Relaxed structures: MgAg8In2

Films of MgAg8In2 with (100) faces were cut to different thicknesses. Each has the bulk's composition, and bare surfaces. Indices refer to the conventional cell of the ordered crystal (C2/m). The in-plane lattice was held at the bulk's, and all atoms relaxed.

The (100) surface of MgAg8In2 (C2/m), 7.2 Å film, relaxed in r2SCAN (VASP):
11
Lattice="4.1206 0 0 0 6.7093 0 0 0 19.3741" pbc="T T F"
In 0 5.456 6.468
Ag 2.06 0.717 7.221
Ag 0 2.718 7.722
Ag 2.06 4.7 8.374
Ag 0 0.122 9.115
Mg 2.06 2.129 9.687
Ag 0 4.135 10.259
Ag 2.06 6.267 11
Ag 0 1.539 11.653
Ag 2.06 3.54 12.153
In 0 5.511 12.906

The (100) surface of MgAg8In2 (C2/m), 7.2 Å film, relaxed in PBEsol (VASP):
11
Lattice="4.0764 0 0 0 6.6402 0 0 0 19.3741" pbc="T T F"
In 0 5.402 6.51
Ag 2.038 0.716 7.239
Ag 0 2.694 7.732
Ag 2.038 4.661 8.393
Ag 0 0.118 9.119
Mg 2.038 2.107 9.687
Ag 0 4.096 10.255
Ag 2.038 6.193 10.981
Ag 0 1.52 11.642
Ag 2.038 3.497 12.135
In 0 5.452 12.864

The (100) surface of MgAg8In2 (C2/m), 14.3 Å film, relaxed in r2SCAN (VASP):
22
Lattice="4.1206 0 0 0 6.7093 0 0 0 26.5415" pbc="T T F"
In 0 5.397 6.513
Ag 2.06 0.682 7.194
Ag 0 2.681 7.707
Ag 2.06 4.644 8.348
Ag 0 0.114 9.077
Mg 2.06 2.113 9.662
Ag 0 4.113 10.268
Ag 2.06 6.146 10.929
Ag 0 1.472 11.606
Ag 2.06 3.454 12.231
In 0 5.421 12.88
In 2.06 0.965 13.661
Ag 0 2.932 14.31
Ag 2.06 4.914 14.936
Ag 0 0.24 15.612
Ag 2.06 2.273 16.274
Mg 0 4.273 16.879
Ag 2.06 6.272 17.465
Ag 0 1.742 18.193
Ag 2.06 3.705 18.835
Ag 0 5.704 19.348
In 2.06 0.989 20.029

The (100) surface of MgAg8In2 (C2/m), 14.3 Å film, relaxed in PBEsol (VASP):
22
Lattice="4.0764 0 0 0 6.6402 0 0 0 26.5415" pbc="T T F"
In 0 5.342 6.582
Ag 2.038 0.671 7.24
Ag 0 2.646 7.741
Ag 2.038 4.591 8.39
Ag 0 0.099 9.114
Mg 2.038 2.082 9.694
Ag 0 4.066 10.291
Ag 2.038 6.075 10.948
Ag 0 1.448 11.629
Ag 2.038 3.417 12.243
In 0 5.361 12.876
In 2.038 0.96 13.665
Ag 0 2.903 14.299
Ag 2.038 4.873 14.913
Ag 0 0.245 15.593
Ag 2.038 2.254 16.25
Mg 0 4.238 16.848
Ag 2.038 6.221 17.428
Ag 0 1.729 18.152
Ag 2.038 3.674 18.8
Ag 0 5.65 19.302
In 2.038 0.978 19.959

The (100) surface of MgAg8In2 (C2/m), 21.5 Å film, relaxed in r2SCAN (VASP):
33
Lattice="4.1206 0 0 0 6.7093 0 0 0 33.7088" pbc="T T F"
In 0 5.43 6.434
Ag 2.06 0.708 7.132
Ag 0 2.72 7.647
Ag 2.06 4.681 8.288
Ag 0 0.145 9.014
Mg 2.06 2.138 9.598
Ag 0 4.133 10.214
Ag 2.06 6.158 10.868
Ag 0 1.479 11.557
Ag 2.06 3.461 12.169
In 0 5.428 12.832
In 2.06 0.98 13.625
Ag 0 2.937 14.263
Ag 2.06 4.917 14.907
Ag 0 0.206 15.558
Ag 2.06 2.269 16.233
Mg 0 4.257 16.854
Ag 2.06 6.245 17.476
Ag 0 1.6 18.151
Ag 2.06 3.598 18.801
Ag 0 5.578 19.445
In 2.06 0.825 20.084
In 0 3.087 20.876
Ag 2.06 5.054 21.54
Ag 0 0.326 22.152
Ag 2.06 2.356 22.841
Ag 0 4.382 23.495
Mg 2.06 6.376 24.111
Ag 0 1.66 24.694
Ag 2.06 3.834 25.421
Ag 0 5.795 26.062
Ag 2.06 1.098 26.577
In 0 3.084 27.275

The (100) surface of MgAg8In2 (C2/m), 21.5 Å film, relaxed in PBEsol (VASP):
33
Lattice="4.0764 0 0 0 6.6402 0 0 0 33.7088" pbc="T T F"
In 0 5.386 6.577
Ag 2.038 0.717 7.248
Ag 0 2.705 7.753
Ag 2.038 4.653 8.403
Ag 0 0.15 9.115
Mg 2.038 2.13 9.69
Ag 0 4.111 10.298
Ag 2.038 6.115 10.949
Ag 0 1.479 11.633
Ag 2.038 3.442 12.232
In 0 5.381 12.881
In 2.038 0.982 13.67
Ag 0 2.912 14.294
Ag 2.038 4.87 14.925
Ag 0 0.206 15.57
Ag 2.038 2.239 16.242
Mg 0 4.214 16.854
Ag 2.038 6.188 17.467
Ag 0 1.581 18.139
Ag 2.038 3.557 18.784
Ag 0 5.515 19.414
In 2.038 0.805 20.039
In 0 3.046 20.828
Ag 2.038 4.985 21.476
Ag 0 0.308 22.076
Ag 2.038 2.312 22.76
Ag 0 4.316 23.411
Mg 2.038 6.297 24.019
Ag 0 1.637 24.594
Ag 2.038 3.774 25.306
Ag 0 5.722 25.956
Ag 2.038 1.07 26.461
In 0 3.041 27.132
